Relaxed structures: LaPt3Al2

One point defect at a time was put into LaPt3Al2: La-on-Al antisite; La vacancy; La interstitial. The perfect cell has 24 atoms. Its lattice was held, and the atoms relaxed.

LaPt3Al2 (Cmcm), relaxed in r2SCAN:
{"group": "Cmcm", "cell": {"a": 10.24, "b": 8.172, "c": 5.415}, "sites": [["Al", "8e", 0.2098, 0.5, 0], ["La", "4c", 0, 0.1809, 0.25], ["Pt", "4c", 0, 0.4533, 0.75], ["Pt", "8g", 0.1778, 0.2064, 0.75]]}

LaPt3Al2 (Cmcm), relaxed in PBEsol:
{"group": "Cmcm", "cell": {"a": 10.129, "b": 8.13, "c": 5.39}, "sites": [["Al", "8e", 0.2119, 0.5, 0], ["La", "4c", 0, 0.1793, 0.25], ["Pt", "4c", 0, 0.4574, 0.75], ["Pt", "8g", 0.1743, 0.2075, 0.75]]}

A neutral La-on-Al antisite in LaPt3Al2 (Cmcm), 24-atom cell, relaxed in r2SCAN:
24
Lattice="0 -8.1718 0 -5.12 -4.0859 -5.4154 5.12 4.0859 -5.4154" pbc="T T T"
Pt 0.022 -3.767 -9.403
La -0.304 -6.712 -9.241
Al -2.203 -4.165 -8.208
Al 2.185 -4.144 -8.067
Pt 1.98 -6.523 -6.938
La 0.211 -1.511 -6.914
Pt -2.052 -6.386 -6.847
Pt -0.032 -4.47 -6.729
Pt 3.505 -2.539 -6.664
Al 2.116 -4.145 -5.402
Al 3.006 -0.009 -5.386
Al -2.905 -8.068 -5.293
La -2.422 -3.35 -5.282
La -0.035 -6.691 -4.468
Pt 1.762 -1.758 -4.194
Pt -1.156 -1.184 -4.073
Pt -3.302 -5.799 -4.042
Pt 3.262 2.328 -4.032
Pt 0.029 -3.77 -3.899
Al 2.136 -4.229 -2.632
Al -1.998 -4.417 -2.535
Pt 1.157 -6.776 -1.92
La -0.025 -1.468 -1.285
Pt 0.117 -4.459 -1.172

A neutral La-on-Al antisite in LaPt3Al2 (Cmcm), 24-atom cell, relaxed in PBEsol:
24
Lattice="0 -8.1302 0 -5.0643 -4.0651 -5.3905 5.0643 4.0651 -5.3905" pbc="T T T"
Pt 0.021 -3.781 -9.362
La -0.268 -6.674 -9.138
Al -2.204 -4.145 -8.164
Al 2.191 -4.057 -8.022
Pt 1.993 -6.463 -6.931
La 0.173 -1.534 -6.875
Pt -2.086 -6.336 -6.773
Pt -0.031 -4.47 -6.701
Pt 3.52 -2.485 -6.577
Al 2.114 -4.129 -5.381
Al 2.944 -0.011 -5.367
Al -2.85 -8.111 -5.271
La -2.411 -3.355 -5.271
La -0.031 -6.696 -4.469
Pt 1.724 -1.771 -4.174
Pt -3.289 -5.799 -4.071
Pt -1.143 -1.242 -3.998
Pt 3.253 2.298 -4.019
Pt 0.017 -3.802 -3.909
Al 2.143 -4.19 -2.642
Al -2.016 -4.424 -2.549
Pt 1.161 -6.638 -1.927
La -0.027 -1.389 -1.271
Pt 0.099 -4.33 -1.193

A neutral La vacancy in LaPt3Al2 (Cmcm), 24-atom cell, relaxed in r2SCAN:
{"group": "Imm2", "cell": {"a": 10.24, "b": 10.831, "c": 8.172}, "sites": [["Al", "8e", 0.2071, 0.1287, 0.5044], ["Al", "8e", 0.2092, 0.3787, 0.4977], ["La", "2b", 0, 0.5, 0.2002], ["La", "4d", 0, 0.2423, 0.8225], ["Pt", "2a", 0, 0, 0.5161], ["Pt", "2b", 0, 0.5, 0.5791], ["Pt", "4c", 0.1811, 0, 0.7789], ["Pt", "4c", 0.2091, 0.5, 0.784], ["Pt", "4d", 0, 0.2532, 0.4495], ["Pt", "8e", 0.1866, 0.2472, 0.2117]]}

A neutral La vacancy in LaPt3Al2 (Cmcm), 24-atom cell, relaxed in PBEsol:
{"group": "Imm2", "cell": {"a": 10.129, "b": 10.781, "c": 8.13}, "sites": [["Al", "8e", 0.2082, 0.3722, 0.5105], ["Al", "8e", 0.2161, 0.1205, 0.4936], ["La", "2a", 0, 0, 0.2012], ["La", "4d", 0, 0.2447, 0.8208], ["Pt", "2a", 0, 0, 0.5716], ["Pt", "2b", 0, 0.5, 0.4894], ["Pt", "4c", 0.1569, 0.5, 0.7806], ["Pt", "4c", 0.2104, 0, 0.7827], ["Pt", "4d", 0, 0.2454, 0.4527], ["Pt", "8e", 0.1867, 0.2538, 0.2171]]}

A neutral La interstitial in LaPt3Al2 (Cmcm), 24-atom cell, relaxed in r2SCAN:
25
Lattice="0 -8.1718 0 -5.12 -4.0859 -5.4154 5.12 4.0859 -5.4154" pbc="T T T"
La -0.272 -6.457 -9.477
Pt -0.063 -3.42 -9.477
Al 1.964 -4.198 -8.08
Al -2.108 -3.813 -8.075
La 0.16 -1.376 -7.128
Pt 1.459 -6.728 -6.904
Pt -0.008 -4.384 -6.697
Pt -3.661 -10.814 -6.635
Pt -1.4 -6.78 -6.423
Al -3.156 -8.284 -5.458
Al 2.201 -3.693 -5.491
Al 3.012 0.273 -5.463
Al -2.101 -4.177 -5.423
Pt -2.883 -6.051 -4.062
La 0.498 -5.875 -4.062
Pt 3.307 -5.442 -4.062
Pt -0.025 -3.199 -4.062
Pt -2.564 -2.094 -4.062
Pt 2.112 -1.539 -4.062
La -0.446 -0.391 -4.062
Al -2.101 -4.177 -2.7
Al 2.201 -3.693 -2.632
Pt -1.4 -6.78 -1.7
Pt -0.008 -4.384 -1.427
La 0.16 -1.376 -0.995

A neutral La interstitial in LaPt3Al2 (Cmcm), 24-atom cell, relaxed in PBEsol:
25
Lattice="0 -8.1302 0 -5.0643 -4.0651 -5.3905 5.0643 4.0651 -5.3905" pbc="T T T"
La -0.267 -6.449 -9.433
Pt -0.055 -3.435 -9.433
Al 1.966 -4.193 -8.034
Al -2.101 -3.776 -8.037
La 0.145 -1.376 -7.078
Pt 1.422 -6.67 -6.883
Pt -0.011 -4.341 -6.663
Pt -3.643 -10.736 -6.593
Pt -1.371 -6.721 -6.392
Al 2.187 -3.681 -5.464
Al -3.098 -8.258 -5.442
Al -2.103 -4.175 -5.403
Al 2.963 0.289 -5.439
Pt -2.855 -6.049 -4.043
La 0.485 -5.832 -4.043
Pt 3.296 -5.427 -4.043
Pt -0.024 -3.174 -4.043
Pt -2.527 -2.097 -4.043
Pt 2.102 -1.536 -4.043
La -0.422 -0.367 -4.043
Al -2.103 -4.175 -2.683
Al 2.187 -3.681 -2.621
Pt -1.371 -6.721 -1.694
Pt -0.011 -4.341 -1.423
La 0.145 -1.376 -1.007
